Crystal record: TiPbS2Se2 (P3m1)

TiPbS2Se2 was modelled from TiSnS2Se2 (P3m1; itself made from SnSe2 by substitution) by replacing Sn by Pb.

How was it computed?
We optimised the atoms and lattice with plane-wave rev-vdW-DF2 in VASP, keeping the symmetry. We then ran r2SCAN+rVV10 (VASP) on the result.

Computing times, on virtual CPUs of a shared server
Method | k-points | One run
rev-vdW-DF2 (VASP) | 13×13×4 | 2.9 min on 2 CPUs
r2SCAN+rVV10 (VASP) | 13×13×4 | 11 min on 1 CPU
One run is the wall time to compute the 6-atom cell from scratch, at fixed geometry with those k-points, plus any analysis of its bands, orbitals and charges, which differs between methods.

The density of states is a broadened average over interpolated bands, and can be 20% or more from the value at the Fermi level itself. The formation energy's elemental references include the S8 molecule.

What does the calculation predict?
Formation energy (eV/atom): rev-vdW-DF2 gives −0.617
Volume per atom (Å³): rev-vdW-DF2 gives 23.23
Density of states at E_F (states/eV per atom): rev-vdW-DF2 gives 0.32, r2SCAN+rVV10 gives 0.20

It has no band gap in rev-vdW-DF2, and the states at the Fermi level are mainly Se p and S p.

Where are the atoms?
data_TiPbS2Se2
_symmetry_space_group_name_H-M 'P3m1'
_symmetry_Int_Tables_number 156
_cell_length_a 3.684
_cell_length_b 3.684
_cell_length_c 11.859
_cell_angle_alpha 90
_cell_angle_beta 90
_cell_angle_gamma 120
loop_
_atom_site_label
_atom_site_fract_x
_atom_site_fract_y
_atom_site_fract_z
S1 0.3333 0.6667 0.1448
S2 0.3333 0.6667 0.61
Ti1 0 0 0.5054
Se1 0.6667 0.3333 0.3761
Se2 0.6667 0.3333 0.8555
Pb1 0 0 0.0082